Crystal record: GeC2Si3N8 (Pm)

GeC2Si3N8 was built from Ge3Si3N8 (Pm; itself made from Si3N4 by substitution) by replacing 66.7% of the Ge by C in an ordered pattern.

The geometry is from r2SCAN (VASP, 520 eV cutoff) under symmetry constraints. Single-point runs followed with the hybrid HSE06@PBE (GPAW).

Computing times, on virtual CPUs of a shared server
Method | k-points | One run
r2SCAN (VASP) | 4×8×4 | not given
r2SCAN (GPAW) | 4×8×4 | 9 min on 8 CPUs
SCAN (GPAW) | 4×8×4 | 7.1 min on 6 CPUs
HSE06@PBE (GPAW) | 2×4×2 | 2.3 min on 2 CPUs
One run is the wall time to compute the 14-atom cell from scratch, at fixed geometry with those k-points, plus any analysis of its bands, orbitals and charges, which differs between methods.

A machine-learned potential finds that this structure, once disturbed, distorts and gains at least 105 meV per atom. The HSE06@PBE k-mesh misses a band edge, which was reached by a step of 0.13 eV along the r2SCAN bands. The formation energy's elemental references include diamond-cubic C.

data_GeC2Si3N8
_symmetry_space_group_name_H-M 'Pm'
_symmetry_Int_Tables_number 6
_cell_length_a 7.298
_cell_length_b 2.8
_cell_length_c 7.306
_cell_angle_alpha 90
_cell_angle_beta 119.78
_cell_angle_gamma 90
loop_
_atom_site_label
_atom_site_fract_x
_atom_site_fract_y
_atom_site_fract_z
N1 0.6676 0 0.3345
N2 0.3134 0.5 0.6572
N3 0.3001 0 0.9323
N4 0.3005 0.5 0.3195
N5 0.9957 0.5 0.6867
N6 0.0486 0 0.3629
N7 0.7164 0.5 0.0315
N8 0.6661 0 0.6917
Si1 0.7823 0 0.1805
Si2 0.84 0 0.5984
Si3 0.5878 0.5 0.7638
Ge1 0.3802 0 0.2197
C1 0.1814 0.5 0.4278
C2 0.2199 0.5 0.7934

Property | r2SCAN | HSE06@PBE
Band gap (eV) | 2.05 | 3.27
Formation energy (eV/atom) | −0.341 | n/a
Volume per atom (Å³) | 9.26 | n/a
Harmonic-mean electron mass (m_e) | 0.481 | n/a

In r2SCAN the gap is indirect; the valence edge is mainly N p; the conduction edge is mainly N s, C p and C s. In GPAW, r2SCAN gives a formation energy of −0.257 eV/atom. Local-orbital LDA in the program CP2K disagrees on the formation energy, giving −0.602 eV/atom. The machine-learned potential SevenNet-l3i5 disagrees on the formation energy, giving −0.213 eV/atom.

At 0 K, the machine-learned potential SevenNet-l3i5 finds it unstable, with imaginary vibration at the zone centre (down to 542i cm⁻¹).